Relaxed structures: TaSe2

In a sheet of TaSe2, every Se atom was replaced by S or Te. Each began in the structure of TaSe2, and the atoms and the in-plane lattice relaxed within its symmetry.

A sheet of TaTe2, relaxed in SCAN (GPAW):
3
Lattice="3.6518 0 0 -1.8259 3.1626 0 0 0 16.6296" pbc="T T F"
Te 0 2.108 6.512
Ta 0 0 8.315
Te 1.826 1.054 10.117
